Computed properties of TiRhCu2 (P4/mmm)

The starting structure is a calculated one from the Alexandria database (agm002321940).

The geometry is from r2SCAN (our DFT code, 500 eV cutoff) under symmetry constraints. Values from the hybrid HSE06 (our DFT code) follow a separate relaxation.

Computing times, on virtual CPUs of a shared AMD EPYC server
Method | k-points | One run
r2SCAN (our DFT code) | 10×10×9 | 41 s on 1 CPU
SCAN (VASP) | 10×10×9 | not given
HSE06 (our DFT code) | 8×8×7 | 65 s on 2 CPUs
HISS (our DFT code) | 8×8×7 | 63 s on 2 CPUs
One run is the wall time to compute the 4-atom cell from scratch, at fixed geometry with those k-points, plus any analysis of its bands, orbitals and charges, which differs between methods.

The plasma energy is the unscreened one, from the bands' slopes on the Fermi surface, which was sampled on a fine grid of its own, and not on the k-mesh. It is not the plasmon's energy, which is shifted by transitions between bands. Among metals that have been measured, Drude fits to optical data mostly come within 10% of such values for simple and noble metals. They are up to about 40% lower for transition metals and their compounds, and lower still for strongly correlated ones. The mean over directions is a root mean square. The resistivity is only the part that phonons cause in a perfect, ordered crystal, by the Boltzmann equation with harmonic phonons and no thermal expansion. In tests, half of 74 compounds measured 1.1 to 2 times r2SCAN's value, or 1.2 to 2.1 times PBEsol's, in part from their defects. A quarter measured more, carbides often several times as much, and a few about a third less than was computed. With a mean free path under about 3 nm a real metal's resistivity begins to saturate. That is left out, and may be why PBEsol puts titanium's and vanadium's about 25% high. Vanadium's is 60% high in r2SCAN, which makes its coupling too strong. The mean over directions is the inverse of the mean conductivity, and is near a polycrystal's value. HSE06 tends to make a metal's bands too wide and its moments too large, so a GGA is often nearer to measurement.

data_TiRhCu2
_symmetry_space_group_name_H-M 'P4/mmm'
_symmetry_Int_Tables_number 123
_cell_length_a 3.614
_cell_length_b 3.614
_cell_length_c 3.997
_cell_angle_alpha 90
_cell_angle_beta 90
_cell_angle_gamma 90
loop_
_atom_site_label
_atom_site_fract_x
_atom_site_fract_y
_atom_site_fract_z
Ti1 0 0 0
Cu1 0 0.5 0.5
Rh1 0.5 0.5 0

At 0 K, r2SCAN finds no imaginary vibration in a supercell of 192 atoms.

Formation energy (eV/atom): r2SCAN gives −0.318, HSE06 gives −0.325
Volume per atom (Å³): r2SCAN gives 13.05, HSE06 gives 13.16
Resistivity from phonons at 300 K (mean over directions), in μΩ cm: r2SCAN gives 42.4
Drude plasma energy (mean over directions), in eV: r2SCAN gives 3.60

It has no band gap in r2SCAN. It has none in HSE06 or HISS either.